Relaxed structures: Ni3Cu

In Ni3Cu, every Ni atom was replaced by Co or Au. Each began in the structure of Ni3Cu, and the atoms and the lattice relaxed within its symmetry.

Ni3Cu (P4/mmm), spin-polarized, relaxed in LDA (our DFT code):
{"group": "P4/mmm", "cell": {"a": 2.437, "c": 6.888}, "sites": [["Cu", "1b", 0, 0, 0.5], ["Ni", "1a", 0, 0, 0], ["Ni", "2h", 0.5, 0.5, 0.2437]]}

Ni3Cu (P4/mmm), spin-polarized, relaxed in mBEEF (VASP):
{"group": "P4/mmm", "cell": {"a": 2.466, "c": 6.993}, "sites": [["Cu", "1b", 0, 0, 0.5], ["Ni", "1a", 0, 0, 0], ["Ni", "2h", 0.5, 0.5, 0.2441]]}

Ni3Cu (P4/mmm), spin-polarized, relaxed in MS2 (VASP):
{"group": "P4/mmm", "cell": {"a": 2.459, "c": 6.97}, "sites": [["Cu", "1b", 0, 0, 0.5], ["Ni", "1a", 0, 0, 0], ["Ni", "2h", 0.5, 0.5, 0.2445]]}

Ni3Cu (P4/mmm), spin-polarized, relaxed in HSE06 (our DFT code):
{"group": "P4/mmm", "cell": {"a": 2.519, "c": 6.997}, "sites": [["Cu", "1b", 0, 0, 0.5], ["Ni", "1a", 0, 0, 0], ["Ni", "2h", 0.5, 0.5, 0.2448]]}

Co3Cu (P4/mmm), spin-polarized, relaxed in r2SCAN (our DFT code):
{"group": "P4/mmm", "cell": {"a": 2.491, "c": 7.099}, "sites": [["Co", "1a", 0, 0, 0], ["Co", "2h", 0.5, 0.5, 0.2415], ["Cu", "1b", 0, 0, 0.5]]}

Co3Cu (P4/mmm), spin-polarized, relaxed in LDA (our DFT code):
{"group": "P4/mmm", "cell": {"a": 2.433, "c": 6.936}, "sites": [["Co", "1a", 0, 0, 0], ["Co", "2h", 0.5, 0.5, 0.242], ["Cu", "1b", 0, 0, 0.5]]}

Co3Cu (P4/mmm), spin-polarized, relaxed in mBEEF (VASP):
{"group": "P4/mmm", "cell": {"a": 2.509, "c": 7.08}, "sites": [["Co", "1a", 0, 0, 0], ["Co", "2h", 0.5, 0.5, 0.244], ["Cu", "1b", 0, 0, 0.5]]}

Co3Cu (P4/mmm), spin-polarized, relaxed in MS2 (VASP):
{"group": "P4/mmm", "cell": {"a": 2.485, "c": 7.094}, "sites": [["Co", "1a", 0, 0, 0], ["Co", "2h", 0.5, 0.5, 0.2453], ["Cu", "1b", 0, 0, 0.5]]}

Co3Cu (P4/mmm), spin-polarized, relaxed in HSE06 (our DFT code):
{"group": "P4/mmm", "cell": {"a": 2.546, "c": 7.238}, "sites": [["Co", "1a", 0, 0, 0], ["Co", "2h", 0.5, 0.5, 0.2448], ["Cu", "1b", 0, 0, 0.5]]}

Au3Cu (P4/mmm), relaxed in r2SCAN (our DFT code):
{"group": "P4/mmm", "cell": {"a": 2.862, "c": 7.834}, "sites": [["Au", "1a", 0, 0, 0], ["Au", "2h", 0.5, 0.5, 0.2752], ["Cu", "1b", 0, 0, 0.5]]}

Au3Cu (P4/mmm), relaxed in HSE06 (our DFT code):
{"group": "P4/mmm", "cell": {"a": 2.858, "c": 7.933}, "sites": [["Au", "1a", 0, 0, 0], ["Au", "2h", 0.5, 0.5, 0.2717], ["Cu", "1b", 0, 0, 0.5]]}
